Relaxed structures: MgZn3O4

A uniaxial stress strained MgZn3O4 along [100]. Positive strain is tensile. The atoms and the rest of the lattice relaxed, so that the only stress is the imposed one.

MgZn3O4 (I-42m), -0.5% uniaxial strain along [100], relaxed in r2SCAN (VASP):
{"group": "I222", "cell": {"a": 4.538, "b": 4.57, "c": 9.127}, "sites": [["Mg", "2a", 0, 0, 0], ["O", "8k", 0.2482, 0.2482, 0.1241], ["Zn", "2c", 0, 0, 0.5], ["Zn", "4j", 0, 0.5, 0.2499]]}

MgZn3O4 (I-42m), -0.5% uniaxial strain along [100], relaxed in PBEsol (Quantum ESPRESSO):
{"group": "I222", "cell": {"a": 4.531, "b": 4.563, "c": 9.123}, "sites": [["Mg", "2a", 0, 0, 0], ["O", "8k", 0.2493, 0.2492, 0.1246], ["Zn", "2c", 0, 0, 0.5], ["Zn", "4j", 0, 0.5, 0.2499]]}

MgZn3O4 (I-42m), +0.5% uniaxial strain along [100], relaxed in r2SCAN (VASP):
{"group": "I222", "cell": {"a": 4.552, "b": 4.584, "c": 9.084}, "sites": [["Mg", "2a", 0, 0, 0], ["O", "8k", 0.2482, 0.2482, 0.8759], ["Zn", "2c", 0, 0, 0.5], ["Zn", "4j", 0, 0.5, 0.2499]]}

MgZn3O4 (I-42m), +0.5% uniaxial strain along [100], relaxed in PBEsol (Quantum ESPRESSO):
{"group": "I222", "cell": {"a": 4.543, "b": 4.576, "c": 9.083}, "sites": [["Mg", "2a", 0, 0, 0], ["O", "8k", 0.2493, 0.2492, 0.8754], ["Zn", "2c", 0, 0, 0.5], ["Zn", "4j", 0, 0.5, 0.2499]]}

MgZn3O4 (I-42m), +1% uniaxial strain along [100], relaxed in r2SCAN (VASP):
{"group": "I222", "cell": {"a": 4.543, "b": 4.607, "c": 9.063}, "sites": [["Mg", "2a", 0, 0, 0], ["O", "8k", 0.2483, 0.2482, 0.8759], ["Zn", "2c", 0, 0, 0.5], ["Zn", "4j", 0, 0.5, 0.2499]]}

MgZn3O4 (I-42m), +1% uniaxial strain along [100], relaxed in PBEsol (Quantum ESPRESSO):
{"group": "I222", "cell": {"a": 4.534, "b": 4.599, "c": 9.063}, "sites": [["Mg", "2a", 0, 0, 0], ["O", "8k", 0.2493, 0.2492, 0.8754], ["Zn", "2c", 0, 0, 0.5], ["Zn", "4j", 0, 0.5, 0.2498]]}

MgZn3O4 (I-42m), +1% uniaxial strain along [100], other dimensions held, relaxed in r2SCAN (VASP):
{"group": "I222", "cell": {"a": 4.561, "b": 4.607, "c": 9.106}, "sites": [["Mg", "2a", 0, 0, 0], ["O", "8k", 0.2483, 0.2482, 0.8759], ["Zn", "2c", 0, 0, 0.5], ["Zn", "4j", 0, 0.5, 0.2499]]}

MgZn3O4 (I-42m), +1% uniaxial strain along [100], other dimensions held, relaxed in PBEsol (Quantum ESPRESSO):
{"group": "I222", "cell": {"a": 4.553, "b": 4.599, "c": 9.103}, "sites": [["Mg", "2a", 0, 0, 0], ["O", "8k", 0.2494, 0.2493, 0.8754], ["Zn", "2c", 0, 0, 0.5], ["Zn", "4j", 0, 0.5, 0.2499]]}
